Relaxed structures: NbAu2

In NbAu2 at 12 GPa, every Au atom was replaced by Ni, Cu, Ag or Pt. Each began in the structure of NbAu2, and the atoms and the lattice relaxed at 12 GPa within its symmetry.

NbAu2 (P6/mmm), at 12 GPa, relaxed in vdW-DF-cx (VASP):
{"group": "P6/mmm", "cell": {"a": 4.548, "c": 2.691}, "sites": [["Au", "2d", "1/3", "2/3", 0.5], ["Nb", "1a", 0, 0, 0]]}

NbAu2 (P6/mmm), at 12 GPa, relaxed in MS0 (VASP):
{"group": "P6/mmm", "cell": {"a": 4.527, "c": 2.685}, "sites": [["Au", "2d", "1/3", "2/3", 0.5], ["Nb", "1a", 0, 0, 0]]}

NbAu2 (P6/mmm), at 12 GPa, relaxed in optB88-vdW (CP2K):
{"group": "P6/mmm", "cell": {"a": 4.604, "c": 2.718}, "sites": [["Au", "2d", "1/3", "2/3", 0.5], ["Nb", "1a", 0, 0, 0]]}

NbNi2 (P6/mmm), at 12 GPa, relaxed in r2SCAN (our DFT code):
{"group": "P6/mmm", "cell": {"a": 4.072, "c": 2.553}, "sites": [["Nb", "1a", 0, 0, 0], ["Ni", "2d", "1/3", "2/3", 0.5]]}

NbNi2 (P6/mmm), at 12 GPa, relaxed in PBEsol (our DFT code):
{"group": "P6/mmm", "cell": {"a": 4.051, "c": 2.546}, "sites": [["Nb", "1a", 0, 0, 0], ["Ni", "2d", "1/3", "2/3", 0.5]]}

NbNi2 (P6/mmm), at 12 GPa, relaxed in MS0 (VASP):
{"group": "P6/mmm", "cell": {"a": 4.053, "c": 2.544}, "sites": [["Nb", "1a", 0, 0, 0], ["Ni", "2d", "1/3", "2/3", 0.5]]}

NbNi2 (P6/mmm), at 12 GPa, relaxed in HSE06 (our DFT code):
{"group": "P6/mmm", "cell": {"a": 4.059, "c": 2.548}, "sites": [["Nb", "1a", 0, 0, 0], ["Ni", "2d", "1/3", "2/3", 0.5]]}

NbCu2 (P6/mmm), at 12 GPa, relaxed in r2SCAN (our DFT code):
{"group": "P6/mmm", "cell": {"a": 4.175, "c": 2.539}, "sites": [["Cu", "2d", "1/3", "2/3", 0.5], ["Nb", "1a", 0, 0, 0]]}

NbCu2 (P6/mmm), at 12 GPa, relaxed in PBEsol (our DFT code):
{"group": "P6/mmm", "cell": {"a": 4.149, "c": 2.528}, "sites": [["Cu", "2d", "1/3", "2/3", 0.5], ["Nb", "1a", 0, 0, 0]]}

NbCu2 (P6/mmm), at 12 GPa, relaxed in MS0 (VASP):
{"group": "P6/mmm", "cell": {"a": 4.144, "c": 2.537}, "sites": [["Cu", "2d", "1/3", "2/3", 0.5], ["Nb", "1a", 0, 0, 0]]}

NbCu2 (P6/mmm), at 12 GPa, relaxed in HSE06 (our DFT code):
{"group": "P6/mmm", "cell": {"a": 4.209, "c": 2.512}, "sites": [["Cu", "2d", "1/3", "2/3", 0.5], ["Nb", "1a", 0, 0, 0]]}

NbAg2 (P6/mmm), at 12 GPa, relaxed in r2SCAN (our DFT code):
{"group": "P6/mmm", "cell": {"a": 4.575, "c": 2.649}, "sites": [["Ag", "2d", "1/3", "2/3", 0.5], ["Nb", "1a", 0, 0, 0]]}

NbAg2 (P6/mmm), at 12 GPa, relaxed in PBEsol (our DFT code):
{"group": "P6/mmm", "cell": {"a": 4.531, "c": 2.64}, "sites": [["Ag", "2d", "1/3", "2/3", 0.5], ["Nb", "1a", 0, 0, 0]]}

NbAg2 (P6/mmm), at 12 GPa, relaxed in MS0 (VASP):
{"group": "P6/mmm", "cell": {"a": 4.542, "c": 2.647}, "sites": [["Ag", "2d", "1/3", "2/3", 0.5], ["Nb", "1a", 0, 0, 0]]}

NbAg2 (P6/mmm), at 12 GPa, relaxed in HSE06 (our DFT code):
{"group": "P6/mmm", "cell": {"a": 4.583, "c": 2.633}, "sites": [["Ag", "2d", "1/3", "2/3", 0.5], ["Nb", "1a", 0, 0, 0]]}

NbPt2 (P6/mmm), at 12 GPa, relaxed in r2SCAN (our DFT code):
{"group": "P6/mmm", "cell": {"a": 4.457, "c": 2.686}, "sites": [["Nb", "1a", 0, 0, 0], ["Pt", "2d", "1/3", "2/3", 0.5]]}

NbPt2 (P6/mmm), at 12 GPa, relaxed in PBEsol (our DFT code):
{"group": "P6/mmm", "cell": {"a": 4.428, "c": 2.676}, "sites": [["Nb", "1a", 0, 0, 0], ["Pt", "2d", "1/3", "2/3", 0.5]]}

NbPt2 (P6/mmm), at 12 GPa, relaxed in vdW-DF-cx (VASP):
{"group": "P6/mmm", "cell": {"a": 4.437, "c": 2.679}, "sites": [["Nb", "1a", 0, 0, 0], ["Pt", "2d", "1/3", "2/3", 0.5]]}

NbPt2 (P6/mmm), at 12 GPa, relaxed in MS0 (VASP):
{"group": "P6/mmm", "cell": {"a": 4.409, "c": 2.673}, "sites": [["Nb", "1a", 0, 0, 0], ["Pt", "2d", "1/3", "2/3", 0.5]]}

NbPt2 (P6/mmm), at 12 GPa, relaxed in HSE06 (our DFT code):
{"group": "P6/mmm", "cell": {"a": 4.448, "c": 2.672}, "sites": [["Nb", "1a", 0, 0, 0], ["Pt", "2d", "1/3", "2/3", 0.5]]}

NbPt2 (P6/mmm), at 12 GPa, relaxed in optB88-vdW (CP2K):
{"group": "P6/mmm", "cell": {"a": 4.489, "c": 2.708}, "sites": [["Nb", "1a", 0, 0, 0], ["Pt", "2d", "1/3", "2/3", 0.5]]}
